Relaxed structures from a DFT study of Zr on Sn's site in SnO2 (P42/mnm)

They can include metastable forms and reference structures, such as a clean host or a free molecule. Learned potentials proposed many of the starting structures, and made any amorphous part.

A periodic cell (O48Sn23Zr), relaxed in r2SCAN:
72
Lattice="9.5187 0 0 0 9.5187 0 0 0 9.6027" pbc="T T T"
Zr 0 0.002 -0.001
O 3.836 0.924 1.599
O 8.583 0.934 1.626
Sn 2.395 2.393 1.6
Sn 7.133 2.386 1.603
O 0.927 3.836 1.599
O 5.683 3.838 1.601
O 3.837 5.681 1.602
O 8.594 5.682 1.599
Sn 2.387 7.133 1.603
Sn 7.127 7.125 1.599
O 0.937 8.584 1.625
O 5.685 8.595 1.6
Sn 0.001 0 3.211
Sn 4.76 0.001 3.202
O 1.456 1.456 3.193
O 6.204 1.464 3.203
O 3.307 3.305 3.205
O 8.057 3.314 3.202
Sn 0.001 4.759 3.202
Sn 4.761 4.759 3.204
O 1.463 6.205 3.203
O 6.214 6.214 3.205
O 3.316 8.056 3.202
O 8.065 8.062 3.193
O 3.828 0.919 4.8
O 8.591 0.927 4.8
Sn 2.375 2.374 4.8
Sn 7.137 2.383 4.8
O 0.921 3.828 4.8
O 5.684 3.837 4.8
O 3.837 5.682 4.8
O 8.599 5.69 4.8
Sn 2.385 7.136 4.799
Sn 7.146 7.144 4.799
O 0.93 8.591 4.8
O 5.693 8.599 4.8
Sn 0.001 0.001 6.39
Sn 4.761 0 6.398
O 1.456 1.456 6.407
O 6.204 1.464 6.397
O 3.306 3.305 6.394
O 8.057 3.314 6.397
Sn 0.001 4.759 6.397
Sn 4.76 4.76 6.396
O 1.463 6.205 6.397
O 6.214 6.215 6.394
O 3.316 8.055 6.397
O 8.065 8.062 6.407
O 3.836 0.924 8
O 8.583 0.935 7.974
Sn 2.395 2.393 8
Sn 7.133 2.386 7.996
O 0.927 3.836 8
O 5.683 3.838 7.998
O 3.838 5.681 7.998
O 8.594 5.682 8
Sn 2.387 7.133 7.996
Sn 7.126 7.125 8.001
O 0.937 8.584 7.975
O 5.685 8.594 8
Sn 4.761 0 9.601
O 1.479 1.479 9.601
O 6.218 1.454 9.601
O 3.317 3.316 9.601
O 8.068 3.3 9.601
Sn 0.001 4.759 9.601
Sn 4.76 4.76 9.601
O 1.454 6.218 9.601
O 6.203 6.204 9.601
O 8.042 8.04 9.601
O 3.303 8.065 9.601

A periodic cell (O48Sn23Zr, charge +2), relaxed in r2SCAN:
72
Lattice="9.5187 0 0 0 9.5187 0 0 0 9.6027" pbc="T T T"
O 3.197 3.19 0.01
O 1.424 6.272 0.022
O 8.027 7.959 0.005
Sn 4.804 9.506 0.004
O 1.513 0.664 0.643
O 1.132 8.963 1.446
O 3.952 0.975 1.611
Sn 7.104 2.427 1.612
O 0.934 3.757 1.578
O 5.625 3.816 1.564
O 3.813 5.623 1.597
O 8.579 5.633 1.584
Sn 2.473 7.132 1.57
Sn 7.097 7.056 1.602
O 5.704 8.562 1.603
O 8.524 0.934 1.659
Sn 2.431 2.342 1.698
O 1.397 6.318 3.119
O 8.134 8.042 3.132
Sn 9.451 0.09 3.244
O 6.219 1.478 3.214
O 3.321 3.304 3.228
O 8.058 3.321 3.203
Sn 0.016 4.755 3.187
Sn 4.77 4.753 3.209
O 6.215 6.207 3.215
O 3.311 8.086 3.169
Sn 4.805 9.514 3.209
O 1.434 1.47 3.256
O 3.838 0.904 4.798
O 8.568 0.953 4.844
Sn 2.394 2.369 4.799
Sn 7.113 2.416 4.81
O 0.956 3.856 4.793
O 5.673 3.868 4.804
O 3.802 5.711 4.763
O 8.621 5.699 4.779
Sn 2.362 7.163 4.771
Sn 7.191 7.156 4.782
O 0.923 8.627 4.754
O 5.726 8.593 4.797
O 3.344 3.348 6.322
O 1.495 1.457 6.419
O 6.17 1.493 6.402
O 8.02 3.38 6.387
Sn 0.008 4.768 6.386
Sn 4.742 4.832 6.372
O 6.215 6.219 6.368
O 1.428 6.252 6.389
O 3.287 8.076 6.391
O 8.084 8.052 6.415
Sn 0.033 9.504 6.373
Sn 4.772 9.504 6.394
O 8.595 1.054 7.856
Sn 2.505 2.461 7.877
O 3.815 0.917 8.031
Sn 7.089 2.461 7.966
O 0.939 3.768 8.013
O 5.579 3.819 7.999
O 3.745 5.651 7.996
O 8.608 5.659 8.005
Sn 7.109 7.076 7.973
Sn 2.331 7.191 7.993
O 0.867 8.649 8.037
O 5.706 8.592 7.991
Zr 9.12 0.078 9.495
O 6.357 1.359 9.576
O 8.088 3.27 9.591
Sn 0.02 4.748 9.602
Sn 4.701 4.758 9.582
O 6.175 6.173 9.578
O 3.364 8.034 9.579

A periodic cell (O96Sn47Zr), relaxed in r2SCAN:
144
Lattice="-9.5187 -9.5187 0 9.5187 -9.5187 0 0 -9.5187 9.6027" pbc="T T T"
O -1.452 -15.743 0
Sn -0.001 -14.28 0
O -3.306 -12.824 0
O 1.455 -12.826 0
O -6.223 -10.971 0
O -1.455 -10.974 0
O 3.307 -10.974 0
Sn -4.761 -9.52 0
Sn 0 -9.519 0
Sn 4.761 -9.518 0
O -3.307 -8.064 0
O 1.456 -8.063 0
O 6.223 -8.066 0
O -8.047 -8.045 0
O -6.203 -6.203 0
O -1.455 -6.212 0
O 3.306 -6.213 0
Sn -4.759 -4.759 0
Sn 0.001 -4.757 0
Sn 4.759 -4.759 0
O -3.316 -3.316 0
O 1.452 -3.295 0
O -1.473 -1.474 0
Zr 0 0 0
O -0.932 -18.108 1.627
Sn -2.382 -16.656 1.611
Sn 2.39 -16.648 1.599
O -3.835 -15.202 1.6
O 0.925 -15.202 1.601
O -5.684 -13.353 1.601
O -0.927 -13.355 1.599
O 3.835 -13.354 1.604
Sn -7.138 -11.9 1.611
Sn -2.381 -11.899 1.6
Sn 2.38 -11.899 1.599
Sn 7.129 -11.909 1.6
O -8.588 -10.449 1.626
O -3.836 -10.445 1.599
O 0.926 -10.445 1.597
O 5.684 -10.444 1.601
O -5.684 -8.594 1.601
O -0.926 -8.593 1.597
O 3.836 -8.592 1.599
Sn -2.381 -7.138 1.599
Sn 2.381 -7.138 1.6
O -3.835 -5.684 1.603
O 0.927 -5.683 1.599
O -0.925 -3.835 1.601
O -1.456 -20.494 3.198
Sn 0 -19.038 3.22
O -3.313 -17.578 3.208
O 1.456 -17.581 3.198
O -6.214 -15.733 3.201
O -1.459 -15.725 3.208
O 3.305 -15.733 3.204
Sn -4.759 -14.278 3.203
Sn -0.001 -14.277 3.202
Sn 4.759 -14.278 3.203
O -8.06 -12.832 3.208
O -3.304 -12.823 3.201
O 1.455 -12.824 3.199
O 6.214 -12.824 3.204
O -6.206 -10.978 3.208
O -1.455 -10.974 3.198
O 3.306 -10.974 3.199
Sn -4.758 -9.52 3.202
Sn 0 -9.519 3.192
Sn 4.758 -9.518 3.202
O -3.306 -8.064 3.199
O 1.455 -8.064 3.197
O -1.455 -6.213 3.199
Sn 0.001 -4.761 3.202
O -0.924 -22.87 4.8
Sn -2.377 -21.415 4.804
O -3.832 -19.961 4.8
O 0.926 -19.963 4.815
O -0.926 -18.112 4.814
O 3.832 -18.114 4.8
Sn -2.38 -16.657 4.804
Sn 2.377 -16.66 4.804
O -3.835 -15.203 4.802
O 0.924 -15.205 4.8
O 5.684 -15.203 4.801
O -5.684 -13.354 4.802
O -0.924 -13.351 4.803
O 3.835 -13.354 4.801
Sn -7.138 -11.899 4.804
Sn -2.377 -11.896 4.8
Sn 2.38 -11.899 4.798
O -3.832 -10.442 4.803
O 0.926 -10.444 4.788
O -0.926 -8.593 4.788
O 3.832 -8.595 4.803
Sn -2.38 -7.139 4.798
Sn 2.377 -7.142 4.799
O 0.924 -5.687 4.803
Sn -0.001 -23.796 6.401
O 1.455 -22.343 6.404
O -1.455 -20.492 6.405
O 3.306 -20.493 6.404
Sn -4.758 -19.039 6.401
Sn 0 -19.037 6.411
Sn 4.758 -19.036 6.401
O -3.306 -17.582 6.404
O 1.454 -17.583 6.405
O 6.205 -17.578 6.395
O -6.214 -15.733 6.399
O -1.455 -15.732 6.404
O 3.305 -15.733 6.402
O 8.059 -15.725 6.395
Sn -4.76 -14.278 6.4
Sn 0.001 -14.279 6.401
Sn 4.759 -14.278 6.4
O -3.305 -12.824 6.399
O 1.459 -12.832 6.395
O 6.214 -12.823 6.402
O -1.456 -10.975 6.405
O 3.313 -10.978 6.395
Sn 0 -9.519 6.382
O 1.456 -8.062 6.405
O 0.925 -24.721 8.002
O -0.927 -22.874 8.004
O 3.835 -22.872 8
Sn -2.381 -21.418 8.003
Sn 2.38 -21.418 8.004
O -3.836 -19.964 8.004
O 0.926 -19.964 8.007
O 5.684 -19.962 8.002
O -5.684 -18.112 8.002
O -0.926 -18.111 8.007
O 3.836 -18.111 8.004
O 8.588 -18.107 7.976
Sn -2.38 -16.657 8.004
Sn 2.381 -16.657 8.003
Sn 7.137 -16.656 7.991
Sn -7.129 -16.648 8.003
O -3.835 -15.203 8
O 0.927 -15.201 8.004
O 5.684 -15.202 8.003
O -0.925 -13.354 8.002
O 3.834 -13.353 8.002
Sn -2.39 -11.909 8.003
Sn 2.381 -11.9 7.992
O 0.931 -10.449 7.976

A periodic cell (O48Sn23Zr), relaxed in HSE06:
72
Lattice="9.5187 0 0 0 9.5187 0 0 0 9.6027" pbc="T T T"
O 3.839 0.923 1.598
O 8.589 0.93 1.62
Sn 2.391 2.391 1.598
Sn 7.137 2.383 1.608
O 0.924 3.839 1.598
O 5.682 3.838 1.601
O 3.838 5.68 1.601
O 8.596 5.68 1.597
Sn 2.384 7.136 1.607
Sn 7.129 7.129 1.599
O 0.932 8.589 1.621
O 5.682 8.597 1.598
Sn 0.001 0 3.208
Sn 4.76 -0.001 3.199
O 1.459 1.459 3.195
O 6.207 1.465 3.204
O 3.303 3.301 3.203
O 8.056 3.311 3.204
Sn 0.001 4.76 3.199
Sn 4.76 4.76 3.201
O 1.465 6.208 3.204
O 6.218 6.217 3.203
O 3.313 8.054 3.204
O 8.062 8.059 3.195
O 3.832 0.916 4.8
O 8.596 0.923 4.8
Sn 2.376 2.376 4.8
Sn 7.138 2.382 4.8
O 0.918 3.832 4.8
O 5.681 3.84 4.8
O 3.84 5.679 4.799
O 8.602 5.686 4.8
Sn 2.383 7.137 4.8
Sn 7.144 7.143 4.8
O 0.925 8.596 4.8
O 5.688 8.603 4.8
Sn 0.001 -0.001 6.392
Sn 4.76 -0.001 6.401
O 1.459 1.459 6.405
O 6.207 1.465 6.395
O 3.304 3.302 6.397
O 8.056 3.311 6.395
Sn 0.001 4.76 6.401
Sn 4.76 4.76 6.398
O 1.465 6.207 6.396
O 6.217 6.217 6.397
O 3.313 8.054 6.396
O 8.062 8.06 6.405
O 3.839 0.922 8.002
O 8.589 0.93 7.978
Sn 2.391 2.39 8.001
Sn 7.137 2.384 7.991
O 0.924 3.838 8.002
O 5.682 3.839 7.999
O 3.838 5.681 7.999
O 8.596 5.68 8.002
Sn 2.384 7.136 7.992
Sn 7.13 7.129 8.001
O 0.932 8.589 7.979
O 5.682 8.596 8.002
Zr 0.001 0 9.601
Sn 4.76 0 9.601
O 1.476 1.477 9.601
O 6.224 1.456 9.601
O 3.315 3.313 9.601
O 8.065 3.294 9.601
Sn 0.001 4.759 9.601
Sn 4.76 4.76 9.601
O 1.456 6.224 9.601
O 6.206 6.206 9.601
O 8.044 8.042 9.601
O 3.296 8.062 9.601

A periodic cell (O48Sn23Zr, charge +1, net moment 1 μB), relaxed in HSE06:
72
Lattice="9.5187 0 0 0 9.5187 0 0 0 9.6027" pbc="T T T"
O 6.26 1.43 0.005
O 3.31 3.303 0.005
O 8.083 3.258 0.004
Sn 0 4.747 -0.001
Sn 4.763 4.752 0.014
O 6.211 6.206 0.006
Sn 4.768 9.515 0
Zr 9.38 0.133 0.1
O 3.839 0.912 1.593
Sn 2.396 2.378 1.603
Sn 7.093 2.422 1.623
O 0.925 3.827 1.597
O 5.66 3.856 1.611
O 3.82 5.694 1.592
O 8.602 5.676 1.593
Sn 7.135 7.117 1.605
Sn 2.362 7.154 1.604
O 0.908 8.608 1.596
O 5.688 8.589 1.597
O 8.553 0.964 1.695
O 1.462 1.445 3.198
O 6.182 1.479 3.204
O 3.296 3.303 3.204
O 8.035 3.334 3.205
Sn 0.004 4.754 3.202
Sn 4.729 4.785 3.206
O 1.449 6.224 3.206
O 6.21 6.218 3.205
O 3.292 8.065 3.206
O 8.07 8.053 3.197
Sn 0.019 9.495 3.221
Sn 4.762 9.51 3.202
O 3.828 0.904 4.806
O 8.57 0.944 4.754
Sn 2.382 2.369 4.8
Sn 7.116 2.399 4.792
O 0.921 3.825 4.808
O 5.668 3.846 4.787
O 3.826 5.686 4.819
O 8.61 5.688 4.806
Sn 2.375 7.14 4.806
Sn 7.146 7.133 4.8
O 0.915 8.601 4.825
O 5.692 8.596 4.809
Sn 9.445 0.07 6.328
Sn 4.763 0.001 6.404
O 1.461 1.422 6.424
O 6.212 1.463 6.396
O 3.305 3.289 6.396
O 8.053 3.302 6.395
Sn 4.779 4.735 6.387
Sn 9.514 4.752 6.404
O 1.449 6.23 6.423
O 6.224 6.21 6.395
O 3.288 8.063 6.423
O 8.094 8.052 6.425
O 3.846 0.924 8.007
O 8.594 0.921 7.962
Sn 2.402 2.394 8.004
Sn 7.123 2.393 7.99
O 0.93 3.835 8.001
O 5.683 3.831 8.009
O 3.879 5.632 7.996
O 8.589 5.668 8.008
Sn 2.475 7.04 8.002
Sn 7.119 7.112 8.003
O 0.942 8.575 7.974
O 5.681 8.586 8.002
O 1.466 1.444 9.581
O 1.447 6.236 9.583
O 8.069 8.048 9.582
O 3.282 8.066 9.583

A periodic cell (O48Sn23Zr, charge +2), relaxed in HSE06:
72
Lattice="9.5187 0 0 0 9.5187 0 0 0 9.6027" pbc="T T T"
O 3.189 3.178 0.007
O 1.435 6.269 0.022
O 8.016 7.966 0.004
Sn 4.793 9.511 0.001
O 1.496 0.644 0.671
O 1.126 8.968 1.457
O 8.522 0.923 1.645
O 3.94 0.963 1.615
Sn 7.104 2.422 1.609
O 0.93 3.76 1.578
O 5.629 3.819 1.568
O 3.832 5.62 1.59
O 8.589 5.643 1.582
Sn 2.488 7.115 1.569
Sn 7.093 7.062 1.605
O 5.696 8.568 1.598
Sn 2.43 2.343 1.7
O 1.42 6.303 3.119
O 8.124 8.049 3.139
Sn 9.44 0.101 3.247
O 6.223 1.48 3.214
O 3.316 3.302 3.226
O 8.052 3.318 3.2
Sn 0.01 4.757 3.183
Sn 4.771 4.755 3.208
O 6.223 6.21 3.214
O 3.311 8.075 3.167
Sn 4.803 9.514 3.209
O 1.433 1.476 3.254
O 3.839 0.907 4.798
O 8.575 0.953 4.847
Sn 2.385 2.374 4.795
Sn 7.114 2.415 4.809
O 0.941 3.858 4.791
O 5.673 3.874 4.801
O 3.815 5.712 4.763
O 8.622 5.699 4.778
Sn 2.365 7.162 4.77
Sn 7.191 7.16 4.784
O 0.915 8.632 4.753
O 5.719 8.597 4.798
O 3.342 3.352 6.316
O 1.499 1.471 6.423
O 6.178 1.494 6.402
O 8.023 3.365 6.391
Sn 0.004 4.768 6.384
Sn 4.749 4.836 6.369
O 1.44 6.245 6.386
O 6.221 6.222 6.37
O 3.285 8.074 6.39
O 8.076 8.052 6.415
Sn 0.033 9.504 6.376
Sn 4.769 9.51 6.394
O 8.596 1.028 7.887
Sn 2.512 2.479 7.866
O 3.812 0.926 8.023
Sn 7.092 2.453 7.97
O 0.939 3.775 8.011
O 5.59 3.828 7.995
O 3.765 5.652 7.997
O 8.612 5.658 8.003
Sn 7.107 7.075 7.973
Sn 2.333 7.187 7.988
O 0.865 8.641 8.02
O 5.694 8.594 7.992
Zr 9.147 0.048 9.502
O 6.328 1.383 9.577
O 8.077 3.276 9.591
Sn 0.017 4.747 9.6
Sn 4.716 4.754 9.581
O 6.184 6.177 9.581
O 3.351 8.036 9.58

A periodic cell (O48Sn23Zr, charge +2), relaxed in DD-RSH-CAM:
72
Lattice="9.5187 0 0 0 9.5187 0 0 0 9.6027" pbc="T T T"
O 3.182 3.165 0.008
O 1.443 6.268 0.02
O 8.002 7.965 0.004
Sn 4.789 9.515 0
O 1.483 0.63 0.713
O 1.125 8.973 1.485
O 8.514 0.915 1.636
O 3.926 0.953 1.619
Sn 7.105 2.415 1.609
O 0.928 3.763 1.575
O 5.634 3.821 1.572
O 3.849 5.619 1.585
O 8.598 5.652 1.586
Sn 2.499 7.102 1.57
Sn 7.089 7.065 1.605
O 5.689 8.571 1.597
Sn 2.43 2.344 1.709
O 1.437 6.288 3.121
O 8.11 8.055 3.141
Sn 9.435 0.106 3.248
O 6.223 1.48 3.216
O 3.317 3.303 3.229
O 8.053 3.313 3.197
Sn 0.01 4.754 3.184
Sn 4.776 4.752 3.21
O 6.227 6.21 3.212
O 3.314 8.066 3.167
Sn 4.801 9.516 3.209
O 1.431 1.484 3.26
O 3.839 0.908 4.797
O 8.576 0.958 4.846
Sn 2.384 2.377 4.797
Sn 7.112 2.419 4.808
O 0.936 3.858 4.791
O 5.677 3.878 4.802
O 3.826 5.713 4.762
O 8.62 5.698 4.777
Sn 2.366 7.162 4.769
Sn 7.187 7.164 4.783
O 0.91 8.634 4.751
O 5.71 8.597 4.797
O 3.345 3.358 6.309
O 1.495 1.481 6.422
O 6.183 1.493 6.398
O 8.03 3.355 6.392
Sn 0.004 4.77 6.383
Sn 4.753 4.837 6.367
O 1.449 6.24 6.383
O 6.224 6.225 6.37
O 3.284 8.069 6.388
O 8.068 8.054 6.414
Sn 0.029 9.507 6.37
Sn 4.765 9.512 6.391
O 8.588 1.01 7.896
Sn 2.517 2.49 7.856
O 3.815 0.93 8.016
Sn 7.093 2.445 7.968
O 0.944 3.791 8.01
O 5.598 3.832 7.99
O 3.78 5.647 8.001
O 8.613 5.662 7.999
Sn 7.101 7.08 7.972
Sn 2.344 7.175 7.985
O 0.874 8.631 7.999
O 5.682 8.597 7.991
Zr 9.173 0.02 9.498
O 6.287 1.42 9.578
O 8.066 3.283 9.589
Sn 0.013 4.75 9.599
Sn 4.738 4.75 9.58
O 6.191 6.177 9.58
O 3.338 8.043 9.582

A periodic cell (O48Sn23Zr), relaxed in DD-RSH-CAM:
72
Lattice="9.5187 0 0 0 9.5187 0 0 0 9.6027" pbc="T T T"
Zr 0 0.002 -0.001
O 3.84 0.92 1.599
O 8.587 0.93 1.626
Sn 2.394 2.393 1.6
Sn 7.133 2.386 1.603
O 0.922 3.84 1.6
O 5.678 3.843 1.601
O 3.842 5.676 1.602
O 8.598 5.678 1.599
Sn 2.386 7.133 1.603
Sn 7.127 7.125 1.599
O 0.932 8.588 1.626
O 5.681 8.599 1.6
Sn 0.001 0 3.211
Sn 4.76 0.001 3.202
O 1.46 1.46 3.193
O 6.208 1.468 3.203
O 3.302 3.3 3.205
O 8.053 3.31 3.202
Sn 0.001 4.759 3.202
Sn 4.761 4.759 3.204
O 1.467 6.209 3.203
O 6.218 6.218 3.205
O 3.312 8.051 3.202
O 8.061 8.058 3.193
O 3.832 0.915 4.8
O 8.595 0.923 4.8
Sn 2.375 2.374 4.8
Sn 7.137 2.383 4.8
O 0.917 3.832 4.8
O 5.68 3.841 4.8
O 3.841 5.678 4.8
O 8.604 5.686 4.8
Sn 2.384 7.136 4.799
Sn 7.146 7.144 4.799
O 0.925 8.595 4.8
O 5.689 8.604 4.8
Sn 0.001 0.001 6.39
Sn 4.761 0 6.398
O 1.461 1.461 6.407
O 6.209 1.468 6.397
O 3.302 3.3 6.394
O 8.053 3.31 6.397
Sn 0.001 4.759 6.397
Sn 4.76 4.76 6.396
O 1.468 6.209 6.397
O 6.219 6.219 6.394
O 3.312 8.051 6.397
O 8.06 8.058 6.407
O 3.84 0.92 8
O 8.587 0.931 7.974
Sn 2.395 2.393 8
Sn 7.133 2.386 7.996
O 0.922 3.84 8
O 5.678 3.842 7.998
O 3.842 5.677 7.998
O 8.598 5.677 8
Sn 2.387 7.133 7.996
Sn 7.126 7.125 8.001
O 0.932 8.588 7.975
O 5.681 8.598 8
Sn 4.761 0 9.601
O 1.483 1.484 9.601
O 6.223 1.459 9.601
O 3.313 3.311 9.601
O 8.063 3.295 9.601
Sn 0.001 4.759 9.601
Sn 4.76 4.76 9.601
O 1.459 6.223 9.601
O 6.207 6.208 9.601
O 8.038 8.035 9.601
O 3.298 8.06 9.601

A periodic cell (O48Sn23Zr, charge +1, net moment 1 μB), relaxed in DD-RSH-CAM:
72
Lattice="9.5187 0 0 0 9.5187 0 0 0 9.6027" pbc="T T T"
O 6.254 1.438 0.006
O 3.308 3.3 0.003
O 8.076 3.262 0.006
Sn 4.773 4.741 0.016
Sn -0.001 4.753 0
O 6.214 6.207 0.003
Sn 4.763 9.515 0
Zr 9.384 0.13 0.1
O 3.838 0.912 1.594
Sn 2.395 2.383 1.603
Sn 7.094 2.421 1.623
O 0.921 3.833 1.598
O 5.661 3.854 1.615
O 3.826 5.688 1.59
O 8.602 5.676 1.594
Sn 7.131 7.12 1.603
Sn 2.364 7.151 1.601
O 0.905 8.61 1.602
O 5.681 8.594 1.599
O 8.556 0.96 1.692
O 1.461 1.45 3.198
O 6.185 1.48 3.203
O 3.294 3.302 3.205
O 8.035 3.33 3.203
Sn 0.003 4.759 3.203
Sn 4.728 4.786 3.205
O 1.454 6.228 3.207
O 6.212 6.221 3.205
O 3.288 8.06 3.207
O 8.065 8.053 3.198
Sn 0.022 9.492 3.222
Sn 4.756 9.512 3.203
O 3.829 0.906 4.806
O 8.569 0.945 4.751
Sn 2.38 2.371 4.801
Sn 7.112 2.403 4.789
O 0.916 3.829 4.807
O 5.666 3.848 4.786
O 3.83 5.683 4.82
O 8.609 5.686 4.806
Sn 2.372 7.143 4.812
Sn 7.144 7.135 4.801
O 0.906 8.609 4.828
O 5.687 8.599 4.807
Sn 9.437 0.078 6.326
Sn 4.759 0 6.403
O 1.454 1.429 6.419
O 6.218 1.464 6.394
O 3.302 3.287 6.399
O 8.052 3.297 6.394
Sn 4.784 4.73 6.386
Sn 9.514 4.756 6.403
O 1.463 6.221 6.426
O 6.227 6.213 6.399
O 3.295 8.05 6.426
O 8.086 8.06 6.42
O 3.843 0.919 8.006
O 8.594 0.92 7.961
Sn 2.395 2.391 8.003
Sn 7.123 2.392 7.992
O 0.925 3.838 8.002
O 5.685 3.829 8.007
O 3.892 5.621 7.998
O 8.595 5.672 8.006
Sn 2.492 7.023 8.002
Sn 7.124 7.12 8.003
O 0.949 8.567 7.966
O 5.677 8.59 8.002
O 1.464 1.453 9.586
O 1.459 6.23 9.582
O 3.287 8.054 9.582
O 8.062 8.051 9.586
